Relaxed structures: Ge4SSe3

In Ge4SSe3, one S atom in 4 was replaced by P or Cl. All runs used one cell of 32 atoms, in which the atoms and the lattice relaxed.

P substituting for S in Ge4SSe3 (P21), 1 in 4, relaxed in r2SCAN+rVV10:
32
Lattice="-7.4142 4.5776 0.0339 -7.4156 -4.5803 0.0263 3.664 0.011 10.728" pbc="T T T"
S -4.606 -0.148 0.991
S -12.04 -0.147 1.097
Se -0.946 -0.088 1.06
Se -8.346 -0.069 1.157
Ge -10.246 -1.787 1.287
Ge -2.84 -1.767 1.335
Ge -6.407 -1.707 1.392
Ge -6.431 2.853 1.388
Ge -8.388 -2.801 3.971
Ge -4.659 -2.796 3.994
Ge -8.358 1.772 4.027
Ge -4.657 1.761 3.965
Se -10.223 0.084 4.342
Se -6.503 0.072 4.333
Se -2.805 0.066 4.284
Se 0.898 0.095 4.278
Se -8.367 -2.23 6.483
Se -4.64 -2.218 6.497
Se -8.346 2.368 6.528
Se -4.652 2.371 6.474
Ge -10.218 -0.515 6.848
Ge -2.776 -0.505 6.811
Ge 0.916 -0.51 6.798
Ge -6.505 -0.561 6.888
Ge -4.793 -3.917 9.357
Ge -4.746 0.537 9.418
Ge -0.876 0.626 9.373
Ge -8.341 0.483 9.475
Se -2.811 -2.362 9.666
P -6.553 -2.312 9.672
Se -2.83 2.225 9.657
S -6.556 2.103 9.757

P substituting for S in Ge4SSe3 (P21), 1 in 4, relaxed in rVV10:
32
Lattice="-7.7072 4.5193 0.0355 -7.7083 -4.5213 0.0097 3.8209 0.0317 11.0644" pbc="T T T"
S -4.786 -0.031 1.052
Se -0.982 0.028 1.133
S -12.523 -0.038 1.151
Se -8.673 0.031 1.229
Ge -10.658 -1.721 1.286
Ge -2.956 -1.69 1.356
Ge -6.646 -1.639 1.4
Ge -6.69 2.864 1.4
Ge -8.701 -2.801 4.11
Ge -4.838 -2.807 4.123
Ge -4.828 1.703 4.099
Ge -8.686 1.712 4.162
Se -10.622 -0.019 4.429
Se -6.754 -0.026 4.409
Se -2.903 -0.03 4.386
Se 0.941 -0.012 4.405
Se -8.693 -2.28 6.704
Se -4.821 -2.277 6.704
Se -4.83 2.234 6.696
Se -8.672 2.226 6.751
Ge -6.756 -0.57 7.03
Ge 0.957 -0.562 6.999
Ge -10.627 -0.534 7.014
Ge -2.88 -0.539 6.988
Ge -4.965 -3.784 9.65
Ge -0.899 0.694 9.678
Ge -8.644 0.539 9.803
Ge -4.937 0.589 9.754
P -6.798 -2.151 9.941
Se -2.908 -2.198 9.921
Se -2.933 2.326 9.923
S -6.802 2.2 10.041

Cl substituting for S in Ge4SSe3 (P21), 1 in 4, relaxed in r2SCAN+rVV10:
32
Lattice="-7.4582 4.5315 -0.0076 -7.4555 -4.5268 -0.0001 3.7342 -0.0103 10.8608" pbc="T T T"
S -4.642 -0.103 0.986
S -12.138 -0.006 1.083
Se -0.937 -0.025 1.052
Se -8.352 0.051 1.124
Ge -2.842 -1.731 1.298
Ge -6.465 -1.684 1.375
Ge -6.457 2.861 1.386
Ge -10.318 -1.384 1.913
Ge -4.705 -2.726 3.991
Ge -8.356 1.795 3.972
Ge -8.399 -2.79 4.052
Ge -4.655 1.73 4.051
Se -10.269 0.073 4.237
Se -6.521 0.036 4.256
Se -2.8 0.015 4.295
Se 0.926 0.04 4.276
Se -8.382 -2.245 6.548
Se -4.673 -2.246 6.519
Se -8.395 2.263 6.499
Se -4.677 2.271 6.552
Ge -10.262 -0.577 6.845
Ge -6.523 -0.506 6.787
Ge -2.8 -0.549 6.807
Ge 0.91 -0.528 6.808
Ge -4.542 -4.13 9.417
Ge -0.985 0.373 9.484
Ge -8.274 0.483 9.544
Ge -4.743 0.544 9.479
Se -2.751 -2.343 9.724
Se -2.777 2.202 9.727
Cl -6.539 -2.481 9.777
S -6.528 2.166 9.793

Cl substituting for S in Ge4SSe3 (P21), 1 in 4, relaxed in rVV10:
32
Lattice="-7.7207 4.5244 -0.0125 -7.7229 -4.5279 -0.0107 3.878 -0.0012 11.1215" pbc="T T T"
S -4.82 -0.012 1.032
S -12.549 0.05 1.09
Se -8.668 0.111 1.146
Se -0.963 0.072 1.109
Ge -2.948 -1.675 1.326
Ge -6.694 -1.645 1.401
Ge -6.684 2.9 1.411
Ge -10.689 -1.412 1.792
Ge -8.685 -2.828 4.143
Ge -4.858 -2.771 4.105
Ge -4.82 1.686 4.135
Ge -8.653 1.757 4.094
Se -10.624 -0.005 4.309
Se -6.752 -0.041 4.346
Se -2.891 -0.061 4.373
Se 0.969 -0.037 4.374
Se -8.675 -2.33 6.717
Se -4.83 -2.327 6.698
Se -8.685 2.183 6.689
Se -4.831 2.191 6.711
Ge -6.75 -0.56 6.945
Ge -10.616 -0.616 6.971
Ge -2.898 -0.582 6.961
Ge 0.955 -0.568 6.977
Ge -4.693 -4.073 9.662
Ge -1.028 0.41 9.74
Ge -8.547 0.534 9.75
Ge -4.913 0.595 9.69
Se -2.827 -2.251 9.935
Se -2.882 2.289 9.937
Cl -6.755 -2.365 10
S -6.75 2.255 10.007
